Relaxed structures: TaNbSb2O10

Biaxial strain was applied to TaNbSb2O10 in the (001) plane. Positive strain is tensile. Indices refer to the conventional cell of the ordered crystal (Pm). The atoms and the rest of the lattice relaxed, so that the only stress is the imposed one.

TaNbSb2O10 (Pm), -2.4% biaxial strain in the (001) plane, relaxed in PBEsol (VASP):
{"group": "Pm", "cell": {"a": 6.589, "b": 3.732, "c": 7.787, "beta": 105.34}, "sites": [["Nb", "1a", 0.7806, 0, 0.0794], ["O", "1a", 0.1144, 0, 0.6501], ["O", "1a", 0.1194, 0, 0.1481], ["O", "1a", 0.4953, 0, 0.5767], ["O", "1a", 0.4976, 0, 0.0782], ["O", "1a", 0.8785, 0, 0.3402], ["O", "1a", 0.8833, 0, 0.8483], ["O", "1b", 0.2216, 0.5, 0.3785], ["O", "1b", 0.2478, 0.5, 0.8939], ["O", "1b", 0.7654, 0.5, 0.032], ["O", "1b", 0.7865, 0.5, 0.5332], ["Sb", "1a", 0.2071, 0, 0.427], ["Sb", "1a", 0.7911, 0, 0.5828], ["Ta", "1a", 0.2114, 0, 0.9316]]}

TaNbSb2O10 (Pm), -1.2% biaxial strain in the (001) plane, relaxed in PBEsol (VASP):
{"group": "Pm", "cell": {"a": 6.67, "b": 3.778, "c": 7.771, "beta": 105.74}, "sites": [["Nb", "1a", 0.7833, 0, 0.0773], ["O", "1a", 0.115, 0, 0.6518], ["O", "1a", 0.1249, 0, 0.1512], ["O", "1a", 0.4967, 0, 0.5631], ["O", "1a", 0.4999, 0, 0.0574], ["O", "1a", 0.8772, 0, 0.3401], ["O", "1a", 0.8803, 0, 0.8471], ["O", "1b", 0.2096, 0.5, 0.3874], ["O", "1b", 0.2344, 0.5, 0.9007], ["O", "1b", 0.7819, 0.5, 0.044], ["O", "1b", 0.7918, 0.5, 0.5415], ["Sb", "1a", 0.2055, 0, 0.4274], ["Sb", "1a", 0.792, 0, 0.5798], ["Ta", "1a", 0.2076, 0, 0.9313]]}

TaNbSb2O10 (Pm), +1.2% biaxial strain in the (001) plane, relaxed in PBEsol (VASP):
{"group": "Pm", "cell": {"a": 6.832, "b": 3.869, "c": 7.724, "beta": 107.49}, "sites": [["Nb", "1a", 0.7862, 0, 0.0665], ["O", "1a", 0.1173, 0, 0.6578], ["O", "1a", 0.1305, 0, 0.1574], ["O", "1a", 0.4998, 0, 0.5351], ["O", "1a", 0.5018, 0, 0.012], ["O", "1a", 0.8769, 0, 0.3372], ["O", "1a", 0.8778, 0, 0.8436], ["O", "1b", 0.1974, 0.5, 0.4155], ["O", "1b", 0.2156, 0.5, 0.9261], ["O", "1b", 0.7948, 0.5, 0.0602], ["O", "1b", 0.7982, 0.5, 0.553], ["Sb", "1a", 0.2042, 0, 0.4305], ["Sb", "1a", 0.7927, 0, 0.5708], ["Ta", "1a", 0.207, 0, 0.9343]]}

TaNbSb2O10 (Pm), +2.4% biaxial strain in the (001) plane, relaxed in PBEsol (VASP):
{"group": "Pm", "cell": {"a": 6.914, "b": 3.915, "c": 7.691, "beta": 108.53}, "sites": [["Nb", "1a", 0.7854, 0, 0.0618], ["O", "1a", 0.1182, 0, 0.6607], ["O", "1a", 0.1275, 0, 0.1591], ["O", "1a", 0.5009, 0, 0.5247], ["O", "1a", 0.5013, 0, 0.0048], ["O", "1a", 0.8779, 0, 0.3355], ["O", "1a", 0.8799, 0, 0.8421], ["O", "1b", 0.1972, 0.5, 0.4273], ["O", "1b", 0.2157, 0.5, 0.9371], ["O", "1b", 0.7898, 0.5, 0.0561], ["O", "1b", 0.7992, 0.5, 0.5532], ["Sb", "1a", 0.2053, 0, 0.4331], ["Sb", "1a", 0.7927, 0, 0.567], ["Ta", "1a", 0.2091, 0, 0.9375]]}

TaNbSb2O10 (Pm), +2.4% biaxial strain in the (001) plane, other dimensions held, relaxed in PBEsol (VASP):
{"group": "Pm", "cell": {"a": 6.913, "b": 3.915, "c": 7.767, "beta": 106.77}, "sites": [["Nb", "1a", 0.7849, 0, 0.0671], ["O", "1a", 0.1176, 0, 0.6583], ["O", "1a", 0.1279, 0, 0.1554], ["O", "1a", 0.4997, 0, 0.51], ["O", "1a", 0.5007, 0, 0.0019], ["O", "1a", 0.8784, 0, 0.8464], ["O", "1a", 0.8792, 0, 0.3392], ["O", "1b", 0.1946, 0.5, 0.4216], ["O", "1b", 0.2148, 0.5, 0.9291], ["O", "1b", 0.7911, 0.5, 0.0675], ["O", "1b", 0.8042, 0.5, 0.5705], ["Sb", "1a", 0.2046, 0, 0.4279], ["Sb", "1a", 0.7941, 0, 0.5722], ["Ta", "1a", 0.2083, 0, 0.9329]]}
